Relaxed structures: CrNi3

Films of CrNi3 with (100) faces were cut to different thicknesses. Each has the bulk's composition, and bare surfaces. The in-plane lattice was held at the bulk's, and all atoms relaxed.

The (100) surface of CrNi3 (I4/mmm), 3.5 Å film, spin-polarized, not the ground state, relaxed in PBEsol:
8
Lattice="7.0499 0 0 0 3.456 0 0 0 14.728" pbc="T T F"
Cr 3.525 1.728 6.51
Ni 1.722 0 6.557
Ni 5.328 0 6.557
Ni 0 1.728 6.577
Cr 0 0 8.218
Ni 3.525 0 8.151
Ni 1.803 1.728 8.171
Ni 5.247 1.728 8.171

The (100) surface of CrNi3 (I4/mmm), 5.2 Å film, spin-polarized, not the ground state, relaxed in PBEsol:
12
Lattice="7.0499 0 0 0 3.456 0 0 0 16.4559" pbc="T T F"
Cr 3.525 1.728 6.489
Ni 1.733 0 6.577
Ni 5.317 0 6.577
Ni 0 1.728 6.553
Cr 0 0 8.228
Ni 3.525 0 8.228
Ni 1.767 1.728 8.228
Ni 5.283 1.728 8.228
Ni 1.733 0 9.879
Ni 5.317 0 9.879
Ni 0 1.728 9.903
Cr 3.525 1.728 9.967

The (100) surface of CrNi3 (I4/mmm), 6.9 Å film, spin-polarized, not the ground state, relaxed in PBEsol:
16
Lattice="7.0499 0 0 0 3.456 0 0 0 18.1839" pbc="T T F"
Cr 3.525 1.728 6.485
Ni 1.756 0 6.583
Ni 5.294 0 6.583
Ni 0 1.728 6.556
Cr 0 0 8.159
Ni 1.768 1.728 8.237
Ni 5.282 1.728 8.237
Ni 3.525 0 8.26
Ni 1.757 0 9.947
Ni 5.293 0 9.947
Ni 0 1.728 9.924
Cr 3.525 1.728 10.025
Ni 3.525 0 11.628
Ni 1.769 1.728 11.601
Ni 5.281 1.728 11.601
Cr 0 0 11.699
